VMo2S4Te2 (P3m1)

This crystal was derived from WMo2S4Te2 (P3m1) by replacing W by V.

VASP relaxed the cell in r2SCAN+D3(BJ), with PBE PAW potentials (S, V_sv, Mo_sv, Te), a 500 eV cutoff, Gaussian smearing of 0.1 eV. That geometry also served for LDA (GPAW). A copy was also relaxed with rev-vdW-DF2 (VASP).

Computing times, on virtual CPUs of a shared Intel Xeon server
Method | k-points | One run
r2SCAN+D3(BJ) (VASP) | 12×12×2 | not given
rev-vdW-DF2 (VASP) | 12×12×2 | not given
LDA (GPAW) | 12×12×2 | 12 min on 2 CPUs
HLE17 (VASP) | 12×12×2 | not given
HSE06+D3(BJ) (VASP) | 7×7×1 | not given
One run is the wall time to compute the 9-atom cell from scratch, at fixed geometry with those k-points, plus any analysis of its bands, orbitals and charges, which differs between methods.

A machine-learned potential finds that this structure, once disturbed, distorts and gains at least 13 meV per atom. r2SCAN+D3(BJ) tends to overstate a metal's moments. The formation energy's elemental references include the S8 molecule. The density of states is a broadened average over interpolated bands, and can be 20% or more from the value at the Fermi level itself. The spins were started parallel, and another order may lie lower.

The crystal is trigonal (P3m1). Its primitive cell in POSCAR format:
VMo2S4Te2
1.0
-1.6429 -2.8456 0
3.2858 0 0
0 0 19.8425
S Mo Te V
4 2 2 1
Direct
0 0 0.2268
0 0 0.3799
0.3333 0.6667 0.0735
0.3333 0.6667 0.9275
0.3333 0.6667 0.3034
0.3333 0.6667 0.6697
0 0 0.5738
0 0 0.766
0 0 0.0007

Property | r2SCAN+D3(BJ) | rev-vdW-DF2 | LDA
Formation energy (eV/atom) | −0.746 | −0.711 | n/a
Spin moment per atom (μB) | 0.12 | 0.07 | 0.06
Volume per atom (Å³) | 20.61 | 20.37 | n/a
Density of states at E_F (states/eV per atom) | 0.20 | 0.37 | 0.40

It has no band gap in r2SCAN+D3(BJ), and the states at the Fermi level are mainly V d and Te p.